Relaxed structures: SnO

In SnO, every Sn atom was replaced by Zn, Cd or Pb. Each began in the structure of SnO, and the atoms and the lattice relaxed within its symmetry.

SnO (P4/nmm), relaxed in PBEsol+D3(BJ) (GPAW):
{"group": "P4/nmm", "origin": 2, "cell": {"a": 3.757, "c": 4.547}, "sites": [["O", "2a", 0.25, 0.75, 0], ["Sn", "2c", 0.25, 0.25, 0.2546]]}

SnO (P4/nmm), relaxed in LDA (SIESTA):
{"group": "P4/nmm", "origin": 2, "cell": {"a": 3.803, "c": 4.652}, "sites": [["O", "2a", 0.25, 0.75, 0], ["Sn", "2c", 0.25, 0.25, 0.2496]]}

ZnO (P4/nmm), unstable to distortion according to a learned potential, relaxed in PBE+D3(BJ) (VASP):
{"group": "P4/nmm", "origin": 2, "cell": {"a": 3.979, "c": 3.387}, "sites": [["O", "2a", 0.25, 0.75, 0], ["Zn", "2c", 0.25, 0.25, 0.0944]]}

ZnO (P4/nmm), unstable to distortion according to a learned potential, relaxed in PBEsol+D3(BJ) (GPAW):
{"group": "P4/nmm", "origin": 2, "cell": {"a": 3.91, "c": 3.202}, "sites": [["O", "2a", 0.25, 0.75, 0], ["Zn", "2c", 0.25, 0.25, 0.1163]]}

ZnO (P4/nmm), unstable to distortion according to a learned potential, relaxed in r2SCAN+rVV10 (VASP):
{"group": "P4/nmm", "origin": 2, "cell": {"a": 3.95, "c": 3.347}, "sites": [["O", "2a", 0.25, 0.75, 0], ["Zn", "2c", 0.25, 0.25, 0.0824]]}

ZnO (P4/nmm), unstable to distortion according to a learned potential, relaxed in LDA (SIESTA):
{"group": "P4/nmm", "origin": 2, "cell": {"a": 3.834, "c": 3.029}, "sites": [["O", "2a", 0.25, 0.75, 0], ["Zn", "2c", 0.25, 0.25, 0.175]]}

CdO (P4/nmm), unstable to distortion according to a learned potential, relaxed in PBE+D3(BJ) (VASP):
{"group": "P4/nmm", "origin": 2, "cell": {"a": 4.2, "c": 3.152}, "sites": [["Cd", "2c", 0.25, 0.25, 0.2785], ["O", "2a", 0.25, 0.75, 0]]}

CdO (P4/nmm), unstable to distortion according to a learned potential, relaxed in PBEsol+D3(BJ) (GPAW):
{"group": "P4/nmm", "origin": 2, "cell": {"a": 4.086, "c": 3.006}, "sites": [["Cd", "2c", 0.25, 0.25, 0.3168], ["O", "2a", 0.25, 0.75, 0]]}

CdO (P4/nmm), unstable to distortion according to a learned potential, relaxed in r2SCAN+rVV10 (VASP):
{"group": "P4/nmm", "origin": 2, "cell": {"a": 4.151, "c": 3.08}, "sites": [["Cd", "2c", 0.25, 0.25, 0.299], ["O", "2a", 0.25, 0.75, 0]]}

CdO (P4/nmm), unstable to distortion according to a learned potential, relaxed in LDA (SIESTA):
{"group": "P4/nmm", "origin": 2, "cell": {"a": 4.045, "c": 2.937}, "sites": [["Cd", "2c", 0.25, 0.25, 0.3538], ["O", "2a", 0.25, 0.75, 0]]}

PbO (P4/nmm), relaxed in PBEsol+D3(BJ) (GPAW):
{"group": "P4/nmm", "origin": 2, "cell": {"a": 3.953, "c": 4.707}, "sites": [["O", "2a", 0.25, 0.75, 0], ["Pb", "2c", 0.25, 0.25, 0.251]]}

PbO (P4/nmm), relaxed in LDA (SIESTA):
{"group": "P4/nmm", "origin": 2, "cell": {"a": 3.996, "c": 4.802}, "sites": [["O", "2a", 0.25, 0.75, 0], ["Pb", "2c", 0.25, 0.25, 0.247]]}

PbO (P4/nmm), held on the lattice of SnO, relaxed in PBE+D3(BJ) (VASP):
{"group": "P4/nmm", "origin": 2, "cell": {"a": 3.838, "c": 4.746}, "sites": [["O", "2a", 0.25, 0.75, 0], ["Pb", "2c", 0.25, 0.25, 0.2612]]}

PbO (P4/nmm), held on the lattice of SnO, relaxed in PBEsol+D3(BJ) (GPAW):
{"group": "P4/nmm", "origin": 2, "cell": {"a": 3.757, "c": 4.547}, "sites": [["O", "2a", 0.25, 0.75, 0], ["Pb", "2c", 0.25, 0.25, 0.2707]]}

PbO (P4/nmm), held on the lattice of SnO, relaxed in r2SCAN+rVV10 (VASP):
{"group": "P4/nmm", "origin": 2, "cell": {"a": 3.8, "c": 4.754}, "sites": [["O", "2a", 0.25, 0.75, 0], ["Pb", "2c", 0.25, 0.25, 0.2598]]}

PbO (P4/nmm), held on the lattice of SnO, relaxed in LDA (SIESTA):
{"group": "P4/nmm", "origin": 2, "cell": {"a": 3.803, "c": 4.653}, "sites": [["O", "2a", 0.25, 0.75, 0], ["Pb", "2c", 0.25, 0.25, 0.2673]]}
